Computed properties of HfZr2Tl6Ga3 (Fmmm)

HfZr2Tl6Ga3 was modelled from ZrIn2Ga (I4/mmm) by replacing In by Tl, then replacing 33.3% of the Zr by Hf in an ordered pattern.

PBEsol: plane-wave DFT, gave the structure
HSE06: hybrid DFT, relaxed for itself
PET-MAD-S 1.6: machine-learned potential, relaxed for itself
r2SCAN: meta-GGA DFT, relaxed for itself

Computing times, on virtual CPUs of a shared Intel Xeon server
Method | k-points | One run
PBEsol | 6×6×6 | 2.2 min on 1 CPU
r2SCAN | 6×6×6 | 2.4 min on 1 CPU
HSE12s | 6×6×6 | 2.5 min on 12 CPUs
HSE06 | 6×6×6 | 2.2 min on 12 CPUs
PET-MAD-S 1.6 | n/a | under 1 s on 1 CPU
One run is the wall time to compute the 12-atom cell from scratch, at fixed geometry with those k-points, plus any analysis of its bands, orbitals and charges, which differs between methods.

HSE06 tends to make a metal's bands too wide and its moments too large, so a GGA is often nearer to measurement. The density of states is a broadened average over interpolated bands, and can be 20% or more from the value at the Fermi level itself.

The crystal is orthorhombic (Fmmm). Its primitive cell in POSCAR format:
HfZr2Tl6Ga3
1.0
-2.0794 -2.0794 4.9206
2.0794 2.0794 4.9206
-4.1416 8.3004 0
Ga Hf Zr Tl
3 1 2 6
Direct
0.5 0.5 0
0.8338 0.1662 0.6676
0.1662 0.8338 0.3324
0 0 0
0.3332 0.6668 0.6664
0.6668 0.3332 0.3336
0.4167 0.0833 0.8335
0.75 0.75 0.5
0.0833 0.4167 0.1665
0.9167 0.5833 0.8335
0.25 0.25 0.5
0.5833 0.9167 0.1665

At 0 K, PBEsol finds no imaginary vibration at the zone centre, though r2SCAN finds a vibration that is very soft or unstable.

Property | PBEsol | HSE06 | PET-MAD-S 1.6 | r2SCAN
Formation energy (eV/atom) | −0.060 | −0.037 | −0.055 | −0.011
Volume per atom (Å³) | 21.22 | 21.70 | 21.68 | 21.81
Bulk modulus (GPa) | 85 | n/a | 74 | n/a
Density of states within 0.4 eV of E_F (states/eV per atom) | 0.38 | 0.29 | n/a | 0.35
Shear modulus (GPa) | 43 | n/a | 35 | n/a
Debye temperature from elasticity (K) | 229 | n/a | 209 | n/a

It has no band gap in PBEsol. It has none in HSE12s or HSE06 either.